Computed properties of Sr2Zn2In2CdGa3 (C2)

Sr2Zn2In2CdGa3 was built from SrZnInGa2 (Imm2) by replacing 25% of the Ga by Cd in an ordered pattern.

Method
Our DFT code relaxed the cell in r2SCAN, with our DFT code's soft PAW datasets, plane waves to 500 eV, Gaussian smearing of 0.1 eV. A copy was also relaxed with PBEsol (our DFT code), the machine-learned potential PET-OMat-S and OFR2 (VASP).

Computing times, on virtual CPUs of a shared AMD EPYC server
Method | k-points | One run
r2SCAN (our DFT code) | 5×5×5 | 2.3 min on 1 CPU
PBEsol (our DFT code) | 5×5×5 | 80 s on 1 CPU
OFR2 (VASP) | 5×5×5 | not given
PET-OMat-S | n/a | under 1 s on 1 CPU
One run is the wall time to compute the 10-atom cell from scratch, at fixed geometry with those k-points, plus any analysis of its bands, orbitals and charges, which differs between methods.

OFR2 is an orbital-free form of r2SCAN, made for metals, which takes the density's Laplacian in place of the kinetic energy density. The density of states is a broadened average over interpolated bands, and can be 20% or more from the value at the Fermi level itself.

Properties
Property | Method and value
Formation energy (eV/atom) | r2SCAN gives −0.386, PBEsol gives −0.342, PET-OMat-S gives −0.324, OFR2 gives −0.364
Volume per atom (Å³) | r2SCAN gives 23.14, PBEsol gives 22.54, PET-OMat-S gives 24.29, OFR2 gives 22.41
Bulk modulus (GPa) | PBEsol gives 52, PET-OMat-S gives 40
Density of states within 0.4 eV of E_F (states/eV per atom) | r2SCAN gives 0.32, PBEsol gives 0.34, OFR2 gives 0.33

It has no band gap in r2SCAN.

Stability
At 0 K, r2SCAN finds no imaginary vibration at the zone centre. Its r2SCAN energy of mixing from SrZnInGa2 and SrZnInCd2 in the Imm2 structure is +15 meV/atom.

Structure
Monoclinic, C2 (No. 5), with a = 6.354 Å, b = 11.385 Å, c = 6.398 Å, β = 90.0°
Zn 2b (0, 0.1123, 1/2), 2a (0, 0.6199, 0)
Cd 2a (0, 0.3882, 0)
Ga 2b (0, 0.8946, 1/2), 4c (0.258, 0.2458, 0.736)
Sr 2a (0, 0.0045, 0), 2b (0, 0.4993, 1/2)
In 4c (0.257, 0.2463, 0.263)